Relaxed structures: RuCoSi4

In RuCoSi4 at 2.5 GPa, every Co atom was replaced by Ni or Ir. Each began in the structure of RuCoSi4, and the atoms and the lattice relaxed at 2.5 GPa within its symmetry.

RuIrSi4 (R-3m), at 2.5 GPa, relaxed in PBEsol (VASP):
{"group": "R-3m", "cell": {"a": 3.806, "c": 21.181}, "sites": [["Ir", "3a", 0, 0, 0], ["Ru", "3b", 0, 0, 0.5], ["Si", "6c", 0, 0, 0.1169], ["Si", "6c", 0, 0, 0.3846]]}
